Relaxed structures: Ag2CdZrS4

Biaxial strain was applied to Ag2CdZrS4 in the (100) plane. Positive strain is tensile. The atoms and the rest of the lattice relaxed, so that the only stress is the imposed one.

Ag2CdZrS4 (I-42m), relaxed in HSE06 (our DFT code):
{"group": "I-42m", "cell": {"a": 5.828, "c": 11.738}, "sites": [["Ag", "4d", 0, 0.5, 0.25], ["Cd", "2a", 0, 0, 0], ["S", "8i", 0.2399, 0.2399, 0.619], ["Zr", "2b", 0, 0, 0.5]]}

Ag2CdZrS4 (I-42m), relaxed in mBEEF (VASP):
{"group": "I-42m", "cell": {"a": 5.847, "c": 11.758}, "sites": [["Ag", "4d", 0, 0.5, 0.25], ["Cd", "2a", 0, 0, 0], ["S", "8i", 0.239, 0.239, 0.6191], ["Zr", "2b", 0, 0, 0.5]]}

Ag2CdZrS4 (I-42m), relaxed in vdW-DF-C09 (SIESTA):
{"group": "I-42m", "cell": {"a": 5.788, "c": 11.368}, "sites": [["Ag", "4d", 0, 0.5, 0.25], ["Cd", "2a", 0, 0, 0], ["S", "8i", 0.2416, 0.2416, 0.6225], ["Zr", "2b", 0, 0, 0.5]]}

Ag2CdZrS4 (I-42m), -0.5% biaxial strain in the (100) plane, relaxed in HSE06 (our DFT code):
{"group": "I222", "cell": {"a": 5.799, "b": 5.872, "c": 11.674}, "sites": [["Ag", "4j", 0, 0.5, 0.2494], ["Cd", "2a", 0, 0, 0], ["S", "8k", 0.2395, 0.2404, 0.3809], ["Zr", "2c", 0, 0, 0.5]]}

Ag2CdZrS4 (I-42m), -0.5% biaxial strain in the (100) plane, relaxed in PBEsol (our DFT code):
{"group": "I222", "cell": {"a": 5.746, "b": 5.821, "c": 11.282}, "sites": [["Ag", "4j", 0, 0.5, 0.2484], ["Cd", "2a", 0, 0, 0], ["S", "8k", 0.2408, 0.243, 0.3769], ["Zr", "2c", 0, 0, 0.5]]}

Ag2CdZrS4 (I-42m), -0.5% biaxial strain in the (100) plane, relaxed in r2SCAN (our DFT code):
{"group": "I222", "cell": {"a": 5.795, "b": 5.869, "c": 11.559}, "sites": [["Ag", "4j", 0, 0.5, 0.2495], ["Cd", "2a", 0, 0, 0], ["S", "8k", 0.2404, 0.2411, 0.3793], ["Zr", "2c", 0, 0, 0.5]]}

Ag2CdZrS4 (I-42m), -0.5% biaxial strain in the (100) plane, relaxed in mBEEF (VASP):
{"group": "I222", "cell": {"a": 5.817, "b": 5.888, "c": 11.698}, "sites": [["Ag", "4j", 0, 0.5, 0.2497], ["Cd", "2a", 0, 0, 0], ["S", "8k", 0.2389, 0.2393, 0.3808], ["Zr", "2c", 0, 0, 0.5]]}

Ag2CdZrS4 (I-42m), -1% biaxial strain in the (100) plane, relaxed in HSE06 (our DFT code):
{"group": "I222", "cell": {"a": 5.77, "b": 5.914, "c": 11.615}, "sites": [["Ag", "4j", 0, 0.5, 0.2493], ["Cd", "2a", 0, 0, 0], ["S", "8k", 0.2394, 0.2405, 0.3807], ["Zr", "2c", 0, 0, 0.5]]}

Ag2CdZrS4 (I-42m), -1% biaxial strain in the (100) plane, relaxed in PBEsol (our DFT code):
{"group": "I222", "cell": {"a": 5.717, "b": 5.868, "c": 11.225}, "sites": [["Ag", "4j", 0, 0.5, 0.2459], ["Cd", "2a", 0, 0, 0], ["S", "8k", 0.2392, 0.2445, 0.3768], ["Zr", "2c", 0, 0, 0.5]]}

Ag2CdZrS4 (I-42m), -1% biaxial strain in the (100) plane, relaxed in r2SCAN (our DFT code):
{"group": "I222", "cell": {"a": 5.766, "b": 5.913, "c": 11.5}, "sites": [["Ag", "4j", 0, 0.5, 0.2489], ["Cd", "2a", 0, 0, 0], ["S", "8k", 0.2401, 0.2416, 0.3792], ["Zr", "2c", 0, 0, 0.5]]}

Ag2CdZrS4 (I-42m), -1% biaxial strain in the (100) plane, relaxed in mBEEF (VASP):
{"group": "I222", "cell": {"a": 5.788, "b": 5.929, "c": 11.639}, "sites": [["Ag", "4j", 0, 0.5, 0.2496], ["Cd", "2a", 0, 0, 0], ["S", "8k", 0.2389, 0.2395, 0.3806], ["Zr", "2c", 0, 0, 0.5]]}

Ag2CdZrS4 (I-42m), -1.5% biaxial strain in the (100) plane, relaxed in HSE06 (our DFT code):
{"group": "I222", "cell": {"a": 5.741, "b": 5.956, "c": 11.557}, "sites": [["Ag", "4j", 0, 0.5, 0.2486], ["Cd", "2a", 0, 0, 0], ["S", "8k", 0.239, 0.241, 0.3806], ["Zr", "2c", 0, 0, 0.5]]}

Ag2CdZrS4 (I-42m), -1.5% biaxial strain in the (100) plane, relaxed in PBEsol (our DFT code):
{"group": "I222", "cell": {"a": 5.688, "b": 5.912, "c": 11.169}, "sites": [["Ag", "4j", 0, 0.5, 0.2432], ["Cd", "2a", 0, 0, 0], ["S", "8k", 0.2375, 0.2461, 0.3766], ["Zr", "2c", 0, 0, 0.5]]}

Ag2CdZrS4 (I-42m), -1.5% biaxial strain in the (100) plane, relaxed in r2SCAN (our DFT code):
{"group": "I222", "cell": {"a": 5.737, "b": 5.957, "c": 11.442}, "sites": [["Ag", "4j", 0, 0.5, 0.2482], ["Cd", "2a", 0, 0, 0], ["S", "8k", 0.2396, 0.2421, 0.3791], ["Zr", "2c", 0, 0, 0.5]]}

Ag2CdZrS4 (I-42m), -1.5% biaxial strain in the (100) plane, relaxed in mBEEF (VASP):
{"group": "I222", "cell": {"a": 5.759, "b": 5.969, "c": 11.58}, "sites": [["Ag", "4j", 0, 0.5, 0.2495], ["Cd", "2a", 0, 0, 0], ["S", "8k", 0.2389, 0.2396, 0.3804], ["Zr", "2c", 0, 0, 0.5]]}

Ag2CdZrS4 (I-42m), -1.5% biaxial strain in the (100) plane, relaxed in vdW-DF-C09 (SIESTA) (doubtful: this method may have relaxed the cell to another structure than the given one):
{"group": "I222", "cell": {"a": 5.701, "b": 5.92, "c": 11.197}, "sites": [["Ag", "4j", 0, 0.5, 0.2293], ["Cd", "2a", 0, 0, 0], ["S", "8k", 0.2277, 0.2546, 0.3766], ["Zr", "2c", 0, 0, 0.5]]}

Ag2CdZrS4 (I-42m), -1.5% biaxial strain in the (100) plane, other dimensions held, relaxed in HSE06 (our DFT code):
{"group": "I222", "cell": {"a": 5.741, "b": 5.829, "c": 11.557}, "sites": [["Ag", "4j", 0, 0.5, 0.2494], ["Cd", "2a", 0, 0, 0], ["S", "8k", 0.2403, 0.2412, 0.3799], ["Zr", "2c", 0, 0, 0.5]]}

Ag2CdZrS4 (I-42m), -1.5% biaxial strain in the (100) plane, other dimensions held, relaxed in PBEsol (our DFT code):
{"group": "I222", "cell": {"a": 5.688, "b": 5.775, "c": 11.169}, "sites": [["Ag", "4j", 0, 0.5, 0.2451], ["Cd", "2a", 0, 0, 0], ["S", "8k", 0.2394, 0.246, 0.3761], ["Zr", "2c", 0, 0, 0.5]]}

Ag2CdZrS4 (I-42m), -1.5% biaxial strain in the (100) plane, other dimensions held, relaxed in r2SCAN (our DFT code):
{"group": "I222", "cell": {"a": 5.737, "b": 5.824, "c": 11.442}, "sites": [["Ag", "4j", 0, 0.5, 0.249], ["Cd", "2a", 0, 0, 0], ["S", "8k", 0.2408, 0.2423, 0.3784], ["Zr", "2c", 0, 0, 0.5]]}

Ag2CdZrS4 (I-42m), -1.5% biaxial strain in the (100) plane, other dimensions held, relaxed in mBEEF (VASP):
{"group": "I222", "cell": {"a": 5.759, "b": 5.846, "c": 11.58}, "sites": [["Ag", "4j", 0, 0.5, 0.2496], ["Cd", "2a", 0, 0, 0], ["S", "8k", 0.2396, 0.2402, 0.3797], ["Zr", "2c", 0, 0, 0.5]]}
